Relaxed structures: Sc5Ir4In

Films of Sc5Ir4In with (110) faces were cut to different thicknesses. Each has the bulk's composition, and bare surfaces. Indices refer to the conventional cell of the ordered crystal (P4/mmm). The in-plane lattice was held at the bulk's, and all atoms relaxed.

Sc5Ir4In (P4/mmm), relaxed in PBEsol (VASP):
{"group": "P4/mmm", "cell": {"a": 3.108, "c": 18.164}, "sites": [["In", "1d", 0.5, 0.5, 0.5], ["Ir", "2h", 0.5, 0.5, 0.092], ["Ir", "2h", 0.5, 0.5, 0.2777], ["Sc", "1a", 0, 0, 0], ["Sc", "2g", 0, 0, 0.1835], ["Sc", "2g", 0, 0, 0.3674]]}

The (110) surface of Sc5Ir4In (P4/mmm), 4.4 Å film, relaxed in r2SCAN (VASP):
20
Lattice="18.346 0 0 0 4.4324 0 0 0 15.1975" pbc="T T F"
Sc 0 2.216 6.404
Sc 3.239 2.216 6.387
Sc 15.107 2.216 6.387
Sc 6.474 2.216 6.487
Sc 11.872 2.216 6.487
Ir 1.637 0 6.639
Ir 4.901 0 6.632
Ir 13.445 0 6.632
Ir 16.709 0 6.639
In 9.173 0 6.736
In 9.173 2.216 8.462
Ir 1.637 2.216 8.558
Ir 4.901 2.216 8.566
Ir 13.445 2.216 8.566
Ir 16.709 2.216 8.558
Sc 6.474 0 8.711
Sc 11.872 0 8.711
Sc 0 0 8.794
Sc 3.239 0 8.811
Sc 15.107 0 8.811

The (110) surface of Sc5Ir4In (P4/mmm), 4.4 Å film, relaxed in PBEsol (VASP):
20
Lattice="18.1642 0 0 0 4.3948 0 0 0 15.1975" pbc="T T F"
Sc 0 2.197 6.402
Sc 3.217 2.197 6.384
Sc 14.947 2.197 6.384
Sc 6.423 2.197 6.49
Sc 11.741 2.197 6.49
Ir 4.857 0 6.647
Ir 13.307 0 6.647
Ir 1.626 0 6.661
In 9.082 0 6.727
Ir 16.538 0 6.661
Ir 1.626 2.197 8.536
In 9.082 2.197 8.47
Ir 16.538 2.197 8.536
Ir 4.857 2.197 8.55
Ir 13.307 2.197 8.55
Sc 6.423 0 8.707
Sc 11.741 0 8.707
Sc 0 0 8.795
Sc 3.217 0 8.813
Sc 14.947 0 8.813

The (110) surface of Sc5Ir4In (P4/mmm), 6.6 Å film, relaxed in r2SCAN (VASP):
30
Lattice="18.346 0 0 0 4.4324 0 0 0 17.3949" pbc="T T F"
Sc 0 2.216 6.317
Sc 3.221 2.216 6.325
Sc 15.125 2.216 6.325
Sc 6.419 2.216 6.426
Sc 11.927 2.216 6.426
Ir 1.602 0 6.519
Ir 16.744 0 6.519
Ir 4.906 0 6.594
Ir 13.44 0 6.594
In 9.173 0 6.735
Sc 0 0 8.697
Sc 3.217 0 8.697
Sc 6.519 0 8.697
Sc 11.827 0 8.697
Sc 15.129 0 8.697
Ir 1.624 2.216 8.697
Ir 4.9 2.216 8.697
In 9.173 2.216 8.697
Ir 13.446 2.216 8.697
Ir 16.722 2.216 8.697
In 9.173 0 10.66
Ir 4.906 0 10.801
Ir 13.44 0 10.801
Ir 1.602 0 10.876
Ir 16.744 0 10.876
Sc 6.419 2.216 10.969
Sc 11.927 2.216 10.969
Sc 0 2.216 11.078
Sc 3.221 2.216 11.069
Sc 15.125 2.216 11.069

The (110) surface of Sc5Ir4In (P4/mmm), 6.6 Å film, relaxed in PBEsol (VASP):
30
Lattice="18.1642 0 0 0 4.3948 0 0 0 17.3949" pbc="T T F"
Sc 0 2.197 6.332
Sc 3.194 2.197 6.341
Sc 14.97 2.197 6.341
Sc 6.369 2.197 6.443
Sc 11.795 2.197 6.443
Ir 1.59 0 6.542
Ir 16.574 0 6.542
Ir 4.868 0 6.616
Ir 13.296 0 6.616
In 9.082 0 6.722
Sc 0 0 8.697
Sc 3.19 0 8.697
Sc 6.479 0 8.697
Sc 11.686 0 8.697
Sc 14.974 0 8.697
Ir 1.608 2.197 8.697
Ir 4.854 2.197 8.697
In 9.082 2.197 8.697
Ir 13.31 2.197 8.697
Ir 16.556 2.197 8.697
In 9.082 0 10.673
Ir 4.868 0 10.779
Ir 13.296 0 10.779
Ir 1.59 0 10.853
Ir 16.574 0 10.853
Sc 6.369 2.197 10.952
Sc 11.795 2.197 10.952
Sc 0 2.197 11.062
Sc 3.194 2.197 11.054
Sc 14.97 2.197 11.054

The (110) surface of Sc5Ir4In (P4/mmm), 8.8 Å film, relaxed in r2SCAN (VASP):
40
Lattice="18.346 0 0 0 4.4324 0 0 0 19.5924" pbc="T T F"
Sc 0 2.216 6.259
Sc 3.231 2.216 6.26
Sc 15.115 2.216 6.26
Sc 6.409 2.216 6.418
Sc 11.937 2.216 6.418
Ir 1.621 0 6.512
Ir 16.725 0 6.512
Ir 4.919 0 6.6
Ir 13.427 0 6.6
In 9.173 0 6.684
Ir 1.624 2.216 8.617
Ir 16.722 2.216 8.617
Sc 0 0 8.654
Sc 3.233 0 8.657
Sc 6.561 0 8.7
Sc 11.785 0 8.7
Sc 15.113 0 8.657
Ir 4.923 2.216 8.671
In 9.173 2.216 8.688
Ir 13.423 2.216 8.671
Ir 4.923 0 10.921
In 9.173 0 10.904
Ir 13.423 0 10.921
Sc 0 2.216 10.938
Sc 3.233 2.216 10.935
Sc 6.561 2.216 10.893
Sc 11.785 2.216 10.893
Sc 15.113 2.216 10.935
Ir 1.624 0 10.975
Ir 16.722 0 10.975
In 9.173 2.216 12.909
Ir 4.919 2.216 12.992
Ir 13.427 2.216 12.992
Ir 1.621 2.216 13.081
Ir 16.725 2.216 13.081
Sc 6.409 0 13.174
Sc 11.937 0 13.174
Sc 0 0 13.333
Sc 3.231 0 13.332
Sc 15.115 0 13.332

The (110) surface of Sc5Ir4In (P4/mmm), 8.8 Å film, relaxed in PBEsol (VASP):
40
Lattice="18.1642 0 0 0 4.3948 0 0 0 19.5924" pbc="T T F"
Sc 0 2.197 6.28
Sc 3.205 2.197 6.296
Sc 14.96 2.197 6.296
Ir 1.605 0 6.539
Ir 16.559 0 6.539
Sc 6.369 2.197 6.453
Sc 11.795 2.197 6.453
Ir 4.884 0 6.638
Ir 13.281 0 6.638
In 9.082 0 6.687
Ir 1.609 2.197 8.624
Ir 16.555 2.197 8.624
Sc 0 0 8.664
Sc 3.205 0 8.67
Sc 6.518 0 8.712
Sc 11.646 0 8.712
Sc 14.959 0 8.67
Ir 4.881 2.197 8.68
In 9.082 2.197 8.708
Ir 13.283 2.197 8.68
Ir 4.881 0 10.912
In 9.082 0 10.884
Ir 13.283 0 10.912
Sc 0 2.197 10.929
Sc 3.205 2.197 10.922
Sc 6.518 2.197 10.88
Sc 11.646 2.197 10.88
Sc 14.959 2.197 10.922
Ir 1.609 0 10.969
Ir 16.555 0 10.969
In 9.082 2.197 12.905
Ir 4.884 2.197 12.955
Ir 13.281 2.197 12.955
Sc 6.369 0 13.14
Sc 11.795 0 13.14
Ir 1.605 2.197 13.053
Ir 16.559 2.197 13.053
Sc 0 0 13.312
Sc 3.205 0 13.296
Sc 14.96 0 13.296
